Orthorhombic PdSeS from first principles

The starting structure is that of PdSe2 (Pbca), with half of the Se replaced by S in one ordered arrangement.

We optimised the atoms and lattice with plane-wave rev-vdW-DF2 in VASP, keeping the symmetry. We then ran the hybrid HSEsol (VASP) on the result.

Computing times, on virtual CPUs of a shared server
Method | k-points | One run
rev-vdW-DF2 (VASP) | 4×4×3 | 3.4 min on 1 CPU
r2SCAN+rVV10 (VASP) | 4×4×3 | 4.6 min on 2 CPUs
HSEsol (VASP) | 2×2×2 | 6.7 min on 4 CPUs
One run is the wall time to compute the 12-atom cell from scratch, at fixed geometry with those k-points, plus any analysis of its bands, orbitals and charges, which differs between methods.

The formation energy's elemental references include the S8 molecule.

The crystal is orthorhombic (Pca21). Its primitive cell in POSCAR format:
PdSeS
1.0
5.7715 0 0
0 5.6745 0
0 0 7.4357
S Se Pd
4 4 4
Direct
0.383 0.8618 0.0897
0.617 0.1382 0.5897
0.117 0.8618 0.5897
0.883 0.1382 0.0897
0.1128 0.3562 0.9051
0.8872 0.6438 0.4051
0.3872 0.3562 0.4051
0.6128 0.6438 0.9051
0.9964 0.2432 0.5052
0.4964 0.7568 0.5052
0.5036 0.2432 0.0052
0.0036 0.7568 0.0052

Pd has 2 S at 2.35 to 2.36 and 2 Se at 2.46 to 2.47 Å.

Band gap (eV): rev-vdW-DF2 gives 0.00, HSEsol gives 0.72
Formation energy (eV/atom): rev-vdW-DF2 gives −0.309
Volume per atom (Å³): rev-vdW-DF2 gives 20.29
Bulk modulus (GPa): rev-vdW-DF2 gives 42
Highest TO phonon at Γ (cm⁻¹): rev-vdW-DF2 gives 354

It has no band gap in rev-vdW-DF2. Local-orbital LDA in the program SIESTA has no result, as it relaxes the parent to another structure.

The measured band gap is 0.65 eV (quoted by Xiao et al., 2021; on samples of about this composition whose sites are disordered), while HSEsol gives 0.72 eV.

At 0 K, rev-vdW-DF2 finds no imaginary vibration at the zone centre.